Relaxed structures: CoNi2

In CoNi2, every Ni atom was replaced by Fe, Ru or Pd. Each began in the structure of CoNi2, and the atoms and the lattice relaxed within its symmetry.

CoNi2 (Cmcm), spin-polarized, relaxed in r2SCAN:
{"group": "Cmcm", "cell": {"a": 3.552, "b": 10.344, "c": 3.46}, "sites": [["Co", "4c", 0, 0.0818, 0.75], ["Ni", "4c", 0, 0.2508, 0.25], ["Ni", "4c", 0, 0.4181, 0.75]]}

CoNi2 (Cmcm), spin-polarized, relaxed in HSE03:
{"group": "Cmcm", "cell": {"a": 3.622, "b": 10.492, "c": 3.519}, "sites": [["Co", "4c", 0, 0.0839, 0.75], ["Ni", "4c", 0, 0.2469, 0.25], ["Ni", "4c", 0, 0.4143, 0.75]]}

CoNi2 (Cmcm), spin-polarized, relaxed in HSE06:
{"group": "Cmcm", "cell": {"a": 3.618, "b": 10.511, "c": 3.516}, "sites": [["Co", "4c", 0, 0.0841, 0.75], ["Ni", "4c", 0, 0.2468, 0.25], ["Ni", "4c", 0, 0.4142, 0.75]]}

CoFe2 (Cmcm), spin-polarized, relaxed in PBEsol (doubtful):
{"group": "Cmcm", "cell": {"a": 3.429, "b": 10.414, "c": 3.414}, "sites": [["Co", "4c", 0, 0.0834, 0.75], ["Fe", "4c", 0, 0.2496, 0.25], ["Fe", "4c", 0, 0.4163, 0.75]]}

CoRu2 (Cmcm), relaxed in PBEsol:
{"group": "Cmcm", "cell": {"a": 3.665, "b": 10.993, "c": 3.663}, "sites": [["Co", "4c", 0, 0.0825, 0.75], ["Ru", "4c", 0, 0.2469, 0.25], ["Ru", "4c", 0, 0.4188, 0.75]]}

CoRu2 (Cmcm), relaxed in r2SCAN:
{"group": "Cmcm", "cell": {"a": 3.68, "b": 11.035, "c": 3.676}, "sites": [["Co", "4c", 0, 0.0822, 0.75], ["Ru", "4c", 0, 0.2465, 0.25], ["Ru", "4c", 0, 0.4187, 0.75]]}

CoRu2 (Cmcm), relaxed in HSE03:
{"group": "Cmcm", "cell": {"a": 3.667, "b": 10.967, "c": 3.656}, "sites": [["Co", "4c", 0, 0.082, 0.75], ["Ru", "4c", 0, 0.2458, 0.25], ["Ru", "4c", 0, 0.4183, 0.75]]}

CoRu2 (Cmcm), relaxed in HSE06:
{"group": "Cmcm", "cell": {"a": 3.663, "b": 10.958, "c": 3.653}, "sites": [["Co", "4c", 0, 0.082, 0.75], ["Ru", "4c", 0, 0.2457, 0.25], ["Ru", "4c", 0, 0.4184, 0.75]]}

CoPd2 (Cmcm), spin-polarized, relaxed in r2SCAN:
{"group": "Cmcm", "cell": {"a": 3.779, "b": 11.259, "c": 3.934}, "sites": [["Co", "4c", 0, 0.0818, 0.25], ["Pd", "4c", 0, 0.2546, 0.75], ["Pd", "4c", 0, 0.4206, 0.25]]}

CoPd2 (Cmcm), spin-polarized, relaxed in HSE03:
{"group": "Cmcm", "cell": {"a": 3.78, "b": 11.509, "c": 4.0}, "sites": [["Co", "4c", 0, 0.0854, 0.25], ["Pd", "4c", 0, 0.2549, 0.75], ["Pd", "4c", 0, 0.42, 0.25]]}

CoPd2 (Cmcm), spin-polarized, relaxed in HSE06:
{"group": "Cmcm", "cell": {"a": 3.776, "b": 11.487, "c": 4.01}, "sites": [["Co", "4c", 0, 0.0856, 0.25], ["Pd", "4c", 0, 0.2551, 0.75], ["Pd", "4c", 0, 0.42, 0.25]]}

CoRu2 (Cmcm), held on the lattice of CoNi2, relaxed in PBEsol:
{"group": "Cmcm", "cell": {"a": 3.491, "b": 10.352, "c": 3.452}, "sites": [["Co", "4c", 0, 0.081, 0.75], ["Ru", "4c", 0, 0.2481, 0.25], ["Ru", "4c", 0, 0.4194, 0.75]]}

CoRu2 (Cmcm), held on the lattice of CoNi2, relaxed in r2SCAN:
{"group": "Cmcm", "cell": {"a": 3.552, "b": 10.344, "c": 3.46}, "sites": [["Co", "4c", 0, 0.0807, 0.75], ["Ru", "4c", 0, 0.2477, 0.25], ["Ru", "4c", 0, 0.4192, 0.75]]}

CoRu2 (Cmcm), held on the lattice of CoNi2, relaxed in HSE03:
{"group": "Cmcm", "cell": {"a": 3.622, "b": 10.492, "c": 3.52}, "sites": [["Co", "4c", 0, 0.0814, 0.75], ["Ru", "4c", 0, 0.2471, 0.25], ["Ru", "4c", 0, 0.4188, 0.75]]}

CoRu2 (Cmcm), held on the lattice of CoNi2, relaxed in HSE06:
{"group": "Cmcm", "cell": {"a": 3.618, "b": 10.511, "c": 3.516}, "sites": [["Co", "4c", 0, 0.0814, 0.75], ["Ru", "4c", 0, 0.247, 0.25], ["Ru", "4c", 0, 0.4189, 0.75]]}
